Relaxed structures: Cs2PdTeO6

One point defect at a time was put into Cs2PdTeO6: Cs vacancy; Kr interstitial. The perfect cell has 30 atoms. Its lattice was held, and the atoms relaxed.

A neutral Cs vacancy in Cs2PdTeO6 (P-3m1), 30-atom cell, spin-polarized, relaxed in r2SCAN (VASP):
{"group": "R3", "cell": {"a": 11.157, "c": 16.049}, "sites": [["Cs", "3a", 0, 0, 0.0749], ["Cs", "3a", 0, 0, 0.7275], ["Cs", "9b", 0.0112, 0.3441, 0.9406], ["O", "9b", 0.0004, 0.5375, 0.753], ["O", "9b", 0.0009, 0.7942, 0.2436], ["O", "9b", 0.0025, 0.5362, 0.4214], ["O", "9b", 0.0046, 0.8029, 0.5796], ["O", "9b", 0.1356, 0.6711, 0.5793], ["O", "9b", 0.136, 0.7986, 0.4181], ["Pd", "9b", 0.0011, 0.6652, 0.3324], ["Te", "9b", 0.0011, 0.6616, 0.1657]]}

A neutral Cs vacancy in Cs2PdTeO6 (P-3m1), 30-atom cell, spin-polarized, relaxed in PBEsol (VASP):
{"group": "R3", "cell": {"a": 11.06, "c": 16.083}, "sites": [["Cs", "3a", 0, 0, 0.069], ["Cs", "3a", 0, 0, 0.723], ["Cs", "9b", 0.0138, 0.3465, 0.9444], ["O", "9b", 0.0005, 0.7949, 0.2451], ["O", "9b", 0.0016, 0.5373, 0.7515], ["O", "9b", 0.0029, 0.5343, 0.4202], ["O", "9b", 0.005, 0.8047, 0.5807], ["O", "9b", 0.1375, 0.7993, 0.4164], ["O", "9b", 0.1377, 0.6718, 0.5808], ["Pd", "9b", 0.0012, 0.6643, 0.3324], ["Te", "9b", 0.0005, 0.6611, 0.1656]]}

A neutral Kr interstitial in Cs2PdTeO6 (P-3m1), 30-atom cell, relaxed in r2SCAN (VASP):
{"group": "R3", "cell": {"a": 11.157, "c": 16.049}, "sites": [["Cs", "3a", 0, 0, 0.1057], ["Cs", "3a", 0, 0, 0.4004], ["Cs", "3a", 0, 0, 0.6909], ["Cs", "9b", 0.0037, 0.323, 0.9408], ["Kr", "3a", 0, 0, 0.882], ["O", "9b", 0.0099, 0.5512, 0.4266], ["O", "9b", 0.0116, 0.8121, 0.2473], ["O", "9b", 0.0142, 0.5317, 0.1026], ["O", "9b", 0.1135, 0.6718, 0.5924], ["O", "9b", 0.1385, 0.7964, 0.0882], ["O", "9b", 0.1508, 0.6904, 0.2528], ["Pd", "9b", 0.0052, 0.6505, 0.0071], ["Te", "9b", 0.0134, 0.6729, 0.1727]]}

A neutral Kr interstitial in Cs2PdTeO6 (P-3m1), 30-atom cell, relaxed in PBEsol (VASP):
{"group": "R3", "cell": {"a": 11.06, "c": 16.083}, "sites": [["Cs", "3a", 0, 0, 0.1072], ["Cs", "3a", 0, 0, 0.3972], ["Cs", "3a", 0, 0, 0.6916], ["Cs", "9b", 0.0034, 0.323, 0.9453], ["Kr", "3a", 0, 0, 0.8809], ["O", "9b", 0.0105, 0.5507, 0.4247], ["O", "9b", 0.0109, 0.8135, 0.2481], ["O", "9b", 0.0159, 0.531, 0.1005], ["O", "9b", 0.1153, 0.6723, 0.5929], ["O", "9b", 0.1401, 0.7982, 0.0865], ["O", "9b", 0.1524, 0.6915, 0.2542], ["Pd", "9b", 0.0059, 0.6509, 0.0066], ["Te", "9b", 0.0137, 0.673, 0.1722]]}
